Relaxed structures: LaAlO3

A uniaxial stress strained LaAlO3 along [110]. Positive strain is tensile. Indices refer to the conventional cell of the ordered crystal (Pm-3m). The atoms and the rest of the lattice relaxed, so that the only stress is the imposed one.

LaAlO3 (Pm-3m), -3% uniaxial strain along [110], relaxed in PBEsol (VASP):
{"group": "Cmmm", "cell": {"a": 5.173, "b": 5.354, "c": 3.809}, "sites": [["Al", "2a", 0, 0, 0], ["La", "2c", 0, 0.5, 0.5], ["O", "2d", 0, 0, 0.5], ["O", "4e", 0.25, 0.25, 0]]}

LaAlO3 (Pm-3m), -1.5% uniaxial strain along [110], relaxed in PBEsol (VASP):
{"group": "Cmmm", "cell": {"a": 5.253, "b": 5.343, "c": 3.79}, "sites": [["Al", "2a", 0, 0, 0], ["La", "2c", 0, 0.5, 0.5], ["O", "2d", 0, 0, 0.5], ["O", "4e", 0.25, 0.25, 0]]}

LaAlO3 (Pm-3m), +1.5% uniaxial strain along [110], relaxed in PBEsol (VASP):
{"group": "Cmmm", "cell": {"a": 5.325, "b": 5.413, "c": 3.753}, "sites": [["Al", "2a", 0, 0, 0], ["La", "2c", 0, 0.5, 0.5], ["O", "2d", 0, 0, 0.5], ["O", "4e", 0.25, 0.25, 0]]}

LaAlO3 (Pm-3m), +3% uniaxial strain along [110], relaxed in PBEsol (VASP):
{"group": "Cmmm", "cell": {"a": 5.318, "b": 5.493, "c": 3.736}, "sites": [["Al", "2a", 0, 0, 0], ["La", "2c", 0, 0.5, 0.5], ["O", "2d", 0, 0, 0.5], ["O", "4e", 0.25, 0.25, 0]]}

LaAlO3 (Pm-3m), +3% uniaxial strain along [110], other dimensions held, relaxed in PBEsol (VASP):
{"group": "Cmmm", "cell": {"a": 5.333, "b": 5.493, "c": 3.771}, "sites": [["Al", "2a", 0, 0, 0], ["La", "2c", 0, 0.5, 0.5], ["O", "2d", 0, 0, 0.5], ["O", "4e", 0.25, 0.25, 0]]}
